Relaxed structures: Ga2Al3As5

In Ga2Al3As5, one Ga atom in 6 (site 2 of 2) was replaced by Si or Zn. All runs used one cell of 30 atoms, in which the atoms and the lattice relaxed.

Ga2Al3As5 (Cm), relaxed in PBEsol (GPAW):
{"group": "Cm", "cell": {"a": 6.967, "b": 4.024, "c": 16.562, "beta": 98.06}, "sites": [["Al", "2a", 0.1002, 0.5, 0.8002], ["Al", "2a", 0.1998, 0, 0.6002], ["Al", "2a", 0.4, 0, 0.2003], ["As", "2a", 0.0497, 0.5, 0.65], ["As", "2a", 0.1503, 0, 0.4504], ["As", "2a", 0.2498, 0.5, 0.2495], ["As", "2a", 0.3501, 0, 0.0504], ["As", "2a", 0.4501, 0.5, 0.8495], ["Ga", "2a", 0.3001, 0.5, 0.3998], ["Ga", "2a", 0.4999, 0.5, 0.9998]]}

Si substituting for Ga (site 2 of 2) in Ga2Al3As5 (Cm), 1 in 6, relaxed in r2SCAN (VASP):
30
Lattice="6.0342 -3.4839 0.0118 -0.0045 6.96 -0.0059 -1.9875 1.1475 16.297" pbc="T T T"
As 2.021 3.469 2.448
As 0.01 -0.006 2.463
As 4.035 -0.009 2.454
Al 2.025 -1.169 3.248
Al 0.008 2.32 3.249
Al 4.025 2.309 3.255
As 2.031 -1.172 5.718
As 0.004 2.333 5.718
As 4.011 2.306 5.724
Al 4.046 -2.336 6.513
Al 1.992 1.144 6.506
Al 0.001 4.663 6.5
As 4.089 -2.361 8.991
As 1.975 1.122 8.985
As 0.011 4.689 8.979
Si 0.014 -0.008 9.77
Ga 4.034 -0.01 9.817
Ga 2.021 3.472 9.811
As 0.026 -0.015 12.169
As 2.032 3.464 12.25
As 4.045 -0.016 12.255
Al 2.04 -1.178 13.041
Al 0.02 2.313 13.033
Al 4.037 2.303 13.039
As 2.021 -1.167 15.483
As 0.015 2.298 15.476
As 4.047 2.314 15.482
Ga 4.032 -2.328 16.304
Ga 2.03 1.154 16.288
Ga 0.011 4.625 16.283

Si substituting for Ga (site 2 of 2) in Ga2Al3As5 (Cm), 1 in 6, relaxed in PBEsol (GPAW):
30
Lattice="6.048 -3.4918 0.0124 -0.0058 6.9736 -0.0062 -1.9909 1.1495 16.3344" pbc="T T T"
Ga 6.035 -3.484 0.012
As 0.009 -0.005 2.475
As 4.044 -0.009 2.463
As 2.024 3.476 2.457
Al 2.029 -1.172 3.26
Al 0.006 2.326 3.262
Al 4.031 2.313 3.268
As 2.036 -1.175 5.732
As 0.002 2.342 5.734
As 4.015 2.309 5.74
Al 4.055 -2.341 6.528
Al 1.991 1.146 6.521
Al -0.003 4.677 6.515
As 4.104 -2.369 9.009
As 1.98 1.12 9.003
As 0.015 4.699 8.996
Si 0.017 -0.01 9.791
Ga 4.047 -0.013 9.838
Ga 2.029 3.475 9.832
As 0.026 -0.015 12.191
As 4.054 -0.016 12.286
As 2.035 3.471 12.28
Al 2.043 -1.179 13.066
Al 0.018 2.315 13.059
Al 4.046 2.309 13.065
As 2.029 -1.171 15.515
As 0.017 2.299 15.508
As 4.06 2.317 15.514
Ga 2.039 1.154 16.326
Ga 0.014 4.631 16.32

Si substituting for Ga (site 2 of 2) in Ga2Al3As5 (Cm), 1 in 6, relaxed in PBE+D3 (CP2K):
30
Lattice="6.0668 -3.5027 0.018 0.0046 7.0133 -0.009 -1.9859 1.1465 16.4592" pbc="T T T"
As 0.003 -0.002 2.476
As 4.052 0 2.479
As 2.03 3.504 2.47
Al 2.026 -1.17 3.284
Al 0.005 2.339 3.282
Al 4.048 2.337 3.291
As 2.033 -1.174 5.774
As 4.033 2.332 5.781
As 0.002 2.354 5.772
Al 4.062 -2.345 6.584
Al 2.002 1.157 6.583
Al 0.004 4.701 6.574
As 4.109 -2.372 9.074
As 2.01 1.127 9.075
As 0.033 4.709 9.066
Si 0.024 -0.014 9.863
Ga 4.081 -0.019 9.941
Ga 2.062 3.489 9.932
As 0.036 -0.021 12.298
As 4.079 -0.017 12.401
As 2.058 3.489 12.392
Al 2.056 -1.187 13.178
Al 0.034 2.317 13.164
Al 4.082 2.322 13.173
As 2.054 -1.186 15.633
As 0.042 2.308 15.617
As 4.094 2.32 15.626
Ga -1.983 1.145 16.432
Ga 2.064 1.15 16.444
Ga 0.041 4.651 16.435

Zn substituting for Ga (site 2 of 2) in Ga2Al3As5 (Cm), 1 in 6, relaxed in r2SCAN (VASP):
30
Lattice="6.0185 -3.4748 -0.002 0.0026 6.9541 0.001 -2.0103 1.1607 16.3237" pbc="T T T"
As -0.001 0 2.455
As 4.011 0.002 2.457
As 2.006 3.48 2.458
Al 2.005 -1.158 3.264
Al 0 2.317 3.262
Al 4.015 2.32 3.261
As 2.002 -1.156 5.719
As 0.001 2.312 5.717
As 4.019 2.322 5.716
Al 4.007 -2.313 6.544
Al 2.015 1.164 6.544
Al 0.002 4.627 6.545
As 4.017 -2.319 8.988
As 1.99 1.159 8.987
As -0.006 4.652 8.988
Zn 0.001 -0.001 9.811
Ga 4.008 0.004 9.764
Ga 2.003 3.481 9.765
As 4.007 0.005 12.239
As 2.002 3.481 12.24
As -0.006 0.004 12.258
Al 1.991 -1.149 13.035
Al -0.004 2.308 13.036
Al 4.021 2.328 13.035
As 2.008 -1.159 15.505
As -0.001 2.325 15.507
As 4.007 2.318 15.506
Ga -2.004 1.157 16.32
Ga 2.003 1.158 16.32
Ga 0.001 4.641 16.321

Zn substituting for Ga (site 2 of 2) in Ga2Al3As5 (Cm), 1 in 6, relaxed in PBEsol (GPAW):
30
Lattice="6.0314 -3.4822 -0.002 0.003 6.9697 0.001 -2.0146 1.1631 16.3422" pbc="T T T"
As -0.001 0.001 2.463
As 4.019 0.002 2.464
As 2.01 3.488 2.465
Al 2.009 -1.16 3.272
Al 0.001 2.323 3.27
Al 4.023 2.326 3.269
As 2.008 -1.159 5.731
As 0.003 2.316 5.73
As 4.03 2.327 5.729
Al 4.017 -2.319 6.555
Al 2.022 1.166 6.556
Al 0.004 4.636 6.557
As 4.041 -2.333 9.003
As 1.982 1.151 9.003
As -0.003 4.678 9.004
Zn -0.001 0 9.814
Ga 4.021 0.003 9.767
Ga 2.011 3.486 9.768
As -0.007 0.004 12.251
As 4.016 0.005 12.252
As 2.007 3.489 12.253
Al 1.993 -1.151 13.044
Al -0.003 2.311 13.046
Al 4.032 2.335 13.045
As 2.008 -1.159 15.518
As -0.004 2.331 15.519
As 4.014 2.326 15.518
Ga -2.012 1.162 16.337
Ga 2.004 1.163 16.338
Ga -0.002 4.652 16.339
